Crystal record: Sc2AlP3 (Immm)

This crystal was derived from Sc2AlN3 (Immm; itself made from ScN by substitution) by replacing N by P.

VASP relaxed the cell in PBE, with PBE PAW potentials (Al, P, Sc_sv), a 520 eV cutoff, Gaussian smearing of 0.1 eV. A copy was also relaxed with the machine-learned potential PET-OMat-S.

Computing times, on virtual CPUs of a shared server
Method | k-points | One run
PBE (VASP) | 11×11×11 | 3.6 min on 4 CPUs
r2SCAN+rVV10 (VASP) | 11×11×11 | 7.4 min on 8 CPUs
PET-OMat-S | n/a | under 1 s on 1 CPU
One run is the wall time to compute the 6-atom cell from scratch, at fixed geometry with those k-points, plus any analysis of its bands, orbitals and charges, which differs between methods.

The density of states is a broadened average over interpolated bands, and can be 20% or more from the value at the Fermi level itself. The formation energy's elemental references include orthorhombic P.

The crystal is orthorhombic (Immm). Its primitive cell in fractional coordinates:
a, b, c = 3.695, 5.309, 6.408 Å; α, β, γ = 114.47°, 106.76°, 90°
P 0.8438 0.3438 0.6876
P 0.1562 0.6562 0.3124
P 0.5 0 0
Al 0.5 0.5 0
Sc 0.8315 0.8315 0.663
Sc 0.1685 0.1685 0.337

At 0 K, PET-OMat-S finds no imaginary vibration in a supercell of 48 atoms.

Method | Formation energy (eV/atom) | Volume per atom (Å³) | Bulk modulus (GPa) | Density of states at E_F (states/eV per atom)
PBE | −1.036 | 18.09 | n/a | 0.13
PET-OMat-S | −1.038 | 18.07 | 93 | n/a

It has no band gap in PBE, and the states at the Fermi level are mainly Sc d and P p.